Computed properties of Cs2KCrBrCl5 (I4mm)

Cs2KCrBrCl5 was built from Cs2KMoF6 (Fm-3m) by replacing F by Br, then replacing 83.3% of the Br by Cl in an ordered pattern, then replacing Mo by Cr.

How was it computed?
Structure relaxed by r2SCAN in the program VASP. Also run on that structure: the hybrid HSE06 (VASP).

Computing times, on virtual CPUs of a shared Intel Xeon server
Method | k-points | One run
r2SCAN (VASP) | 5×5×5 | not given
LAK (VASP) | 5×5×5 | not given
DD-r2SCANH (VASP) | 3×3×3 | not given
HSE06 (VASP) | 6×6×6 | not given
PBEsol+DMFT (w2dynamics) | 6×6×6 | 11 min on 8 CPUs
One run is the wall time to compute the 10-atom cell from scratch, at fixed geometry with those k-points, plus any analysis of its bands, orbitals and charges, which differs between methods. HSE06 (VASP) takes its exact exchange from every second k-point along each axis. One run of DD-r2SCANH (VASP) leaves out the run for its permittivity. DMFT's k-points and times are for primitive cells, which can have fewer atoms, and one run covers its bands and all the iterations of its loop.

The formation energy's elemental references include the Br2 molecule. Bulk Cs2KCrBrCl5 was computed with parallel spins. At its relaxed geometry under PBEsol, one antiparallel start ends within 15 meV per magnetic atom, so the true order is left open.

Where are the atoms?
The crystal is tetragonal (I4mm). Its primitive cell in JSON:
{"lattice_angstrom": [[0.0, 5.472, 5.3377], [5.3377, 0.0, 5.3377], [5.3377, 5.472, 0.0]], "species": ["Cl", "Cl", "Cl", "Cl", "Cl", "Br", "K", "Cr", "Cs", "Cs"], "fractional": [[0.7244, 0.2756, 0.2829], [0.2829, 0.7171, 0.7244], [0.72, 0.28, 0.72], [0.2829, 0.2756, 0.7244], [0.7244, 0.7171, 0.2829], [0.2741, 0.7259, 0.2741], [0.9902, 0.0098, 0.9902], [0.5045, 0.4955, 0.5045], [0.2483, 0.2517, 0.2483], [0.7483, 0.7517, 0.7483]]}

What is known of its stability?
At 0 K, the machine-learned potential SevenNet-l3i5 finds no imaginary vibration in a supercell of 80 atoms.

What does the calculation predict?
Method | Band gap (eV) | Formation energy (eV/atom) | Spin moment per atom (μB) | Volume per atom (Å³)
r2SCAN | 2.49 | −1.973 | 0.30 | 31.18
HSE06 | 3.64 | n/a | 0.30 | n/a

In r2SCAN the valence edge is mainly Cr d and Cl p; the conduction edge is mainly Cr d. The hybrid DD-r2SCANH in the program VASP disagrees on the band gap, giving 5.20 eV. BEEF-vdW in the program VASP disagrees on the volume per atom, giving 33.50 Å³. Dynamical mean-field theory (PBEsol+DMFT in w2dynamics; U = 5.7 eV and J = 0.7 eV on Cr d; a static U of 3 eV on Br p and 4 eV on Cl p) describes the paramagnet at 600 K. Such results depend on U and J, and a gap is typically 0.6 eV off. The paramagnet is an insulator, whose states are 73% Cr d just below the gap and 68% just above. It has a gap of about 2.0 eV and unscreened d moments of up to 3.1 μB.